Relaxed structures: Sn2Si3C2Ge3

In Sn2Si3C2Ge3, every Sn atom was replaced by Zr, Ta or Pb. Each began in the structure of Sn2Si3C2Ge3, and the atoms and the lattice relaxed within its symmetry.

Sn2Si3C2Ge3 (R3m), unstable to distortion according to a learned potential, relaxed in PBE:
{"group": "R3m", "cell": {"a": 3.79, "c": 47.281}, "sites": [["C", "3a", 0, 0, 0.1608], ["C", "3a", 0, 0, 0.5451], ["Ge", "3a", 0, 0, 0.3539], ["Ge", "3a", 0, 0, 0.7563], ["Ge", "3a", 0, 0, 0.9373], ["Si", "3a", 0, 0, 0.2006], ["Si", "3a", 0, 0, 0.4044], ["Si", "3a", 0, 0, 0.5853], ["Sn", "3a", 0, 0, 0.8131], ["Sn", "3a", 0, 0, 0.9931]]}

Pb2Si3C2Ge3 (R3m), held on the lattice of Sn2Si3C2Ge3, relaxed in PBE:
{"group": "R3m", "cell": {"a": 3.79, "c": 47.28}, "sites": [["C", "3a", 0, 0, 0.1623], ["C", "3a", 0, 0, 0.545], ["Ge", "3a", 0, 0, 0.3555], ["Ge", "3a", 0, 0, 0.7559], ["Ge", "3a", 0, 0, 0.9354], ["Pb", "3a", 0, 0, 0.8133], ["Pb", "3a", 0, 0, 0.9918], ["Si", "3a", 0, 0, 0.2013], ["Si", "3a", 0, 0, 0.405], ["Si", "3a", 0, 0, 0.5846]]}
